Computed properties of Ta8Cd2C4AsP (Imm2)

Ta8Cd2C4AsP was modelled from Hf4SnC2As (P-6m2) by replacing Sn by Cd, then replacing Hf by Ta, then replacing 50% of the As by P in an ordered pattern.

How was it computed?
r2SCAN: meta-GGA DFT (VASP), gave the structure
PET-MAD-S 1.6: machine-learned potential, relaxed for itself

Computing times, on virtual CPUs of a shared Intel Xeon server
Method | k-points | One run
r2SCAN (VASP) | 10×10×10 | 7.8 min on 16 CPUs
PET-MAD-S 1.6 | n/a | under 1 s on 1 CPU
One run is the wall time to compute the 16-atom cell from scratch, at fixed geometry with those k-points, plus any analysis of its bands, orbitals and charges, which differs between methods.

The formation energy's elemental references include diamond-cubic C and orthorhombic P. The density of states is a broadened average over interpolated bands, and can be 20% or more from the value at the Fermi level itself.

What does the calculation predict?
Property | r2SCAN | PET-MAD-S 1.6
Formation energy (eV/atom) | −0.573 | −0.573
Volume per atom (Å³) | 14.78 | 14.74
Bulk modulus (GPa) | n/a | 159
Density of states within 0.4 eV of E_F (states/eV per atom) | 0.30 | n/a

It has no band gap in r2SCAN, and the states at the Fermi level are mainly Ta d.

What is known of its stability?
At 0 K, PET-MAD-S 1.6 finds no imaginary vibration in a supercell of 32 atoms. Its r2SCAN energy of mixing from Ta4CdC2As and Ta4CdC2P in the P-6m2 structure is +4 meV/atom.

Where are the atoms?
data_Ta8Cd2C4AsP
_symmetry_space_group_name_H-M 'Imm2'
_symmetry_Int_Tables_number 44
_cell_length_a 3.242
_cell_length_b 25.987
_cell_length_c 5.615
_cell_angle_alpha 90
_cell_angle_beta 90
_cell_angle_gamma 90
loop_
_atom_site_label
_atom_site_fract_x
_atom_site_fract_y
_atom_site_fract_z
C1 0 0.1157 0.333
C2 0 0.3856 0.3337
P1 0.5 0 0.1684
As1 0 0 0.6649
Cd1 0 0.2503 0
Ta1 0 0.4311 0.9944
Ta2 0 0.0675 0.0056
Ta3 0 0.3428 0.6649
Ta4 0 0.1567 0.6685